Relaxed structures: MoN

In strained MoN, one Mo atom in 16 was replaced by Nb or W. All runs used one cell of 32 atoms, in which the atoms and the lattice normal to the strained plane relaxed.

MoN (Amm2), under -3% of biaxial strain in the (10-10) plane, relaxed in PBEsol:
{"group": "Amm2", "cell": {"a": 2.741, "b": 2.759, "c": 5.034}, "sites": [["Mo", "2a", 0, 0, 0.9986], ["N", "2b", 0.5, 0, 0.6681]]}

Nb substituting for Mo in MoN (Amm2), under -3% of biaxial strain in the (10-10) plane, 1 in 16, relaxed in PBEsol:
{"group": "Fmm2", "cell": {"a": 10.963, "b": 11.036, "c": 10.098}, "sites": [["Mo", "4a", 0, 0, 0.5013], ["Mo", "8b", 0.25, 0.25, 0.0012], ["Mo", "8c", 0, 0.1253, 0.2521], ["Mo", "8c", 0, 0.1256, 0.7499], ["Mo", "8c", 0, 0.2489, 0.5002], ["Mo", "8d", 0.2493, 0, 0.5007], ["Mo", "16e", 0.2499, 0.1254, 0.2503], ["N", "8d", 0.1247, 0, 0.167], ["N", "8d", 0.125, 0, 0.6664], ["N", "16e", 0.1249, 0.1257, 0.9155], ["N", "16e", 0.1254, 0.25, 0.1657], ["N", "16e", 0.1257, 0.1248, 0.4158], ["Nb", "4a", 0, 0, 0.0013]]}

W substituting for Mo in MoN (Amm2), under -3% of biaxial strain in the (10-10) plane, 1 in 16, relaxed in PBEsol:
{"group": "Fmm2", "cell": {"a": 10.963, "b": 11.036, "c": 10.075}, "sites": [["Mo", "4a", 0, 0, 0.5007], ["Mo", "8b", 0.25, 0.25, 0.0015], ["Mo", "8c", 0, 0.1248, 0.7506], ["Mo", "8c", 0, 0.1254, 0.2507], ["Mo", "8c", 0, 0.2496, 0.501], ["Mo", "8d", 0.2489, 0, 0.5005], ["Mo", "16e", 0.2498, 0.125, 0.2503], ["N", "8d", 0.1236, 0, 0.1646], ["N", "8d", 0.1253, 0, 0.6659], ["N", "16e", 0.1237, 0.1242, 0.9168], ["N", "16e", 0.1254, 0.2496, 0.6662], ["N", "16e", 0.1254, 0.1252, 0.4156], ["W", "4a", 0, 0, 0.001]]}
